Relaxed structures: KNbS3

In KNbS3, every K atom was replaced by Li, Na, Rb or Cs. Each began in the structure of KNbS3, and the atoms and the lattice relaxed within its symmetry.

NaNbS3 (Amm2), unstable to distortion according to a learned potential, relaxed in r2SCAN (GPAW):
{"group": "Amm2", "cell": {"a": 4.531, "b": 7.023, "c": 7.456}, "sites": [["Na", "2a", 0, 0, 0.0387], ["Nb", "2b", 0.5, 0, 0.547], ["S", "2a", 0, 0, 0.4321], ["S", "4e", 0.5, 0.2487, 0.7296]]}

CsNbS3 (Amm2), relaxed in r2SCAN (GPAW) (doubtful: it relaxed to a cell whose proportions differ from the given one's by over 8%):
{"group": "Amm2", "cell": {"a": 4.152, "b": 8.158, "c": 8.912}, "sites": [["Cs", "2a", 0, 0, 0.0097], ["Nb", "2b", 0.5, 0, 0.5751], ["S", "2a", 0, 0, 0.442], ["S", "4e", 0.5, 0.2146, 0.7251]]}

RbNbS3 (Amm2), held on the lattice of KNbS3, relaxed in PBEsol (Quantum ESPRESSO):
{"group": "Amm2", "cell": {"a": 4.635, "b": 6.898, "c": 7.162}, "sites": [["Nb", "2b", 0.5, 0, 0.5461], ["Rb", "2a", 0, 0, 0.9928], ["S", "2a", 0, 0, 0.4533], ["S", "4e", 0.5, 0.2478, 0.2424]]}

RbNbS3 (Amm2), held on the lattice of KNbS3, relaxed in r2SCAN (GPAW) (doubtful: it relaxed to a cell whose proportions differ from the given one's by over 8%):
{"group": "Amm2", "cell": {"a": 4.495, "b": 7.219, "c": 7.666}, "sites": [["Nb", "2b", 0.5, 0, 0.5583], ["Rb", "2a", 0, 0, 0.0004], ["S", "2a", 0, 0, 0.4452], ["S", "4e", 0.5, 0.2408, 0.7365]]}
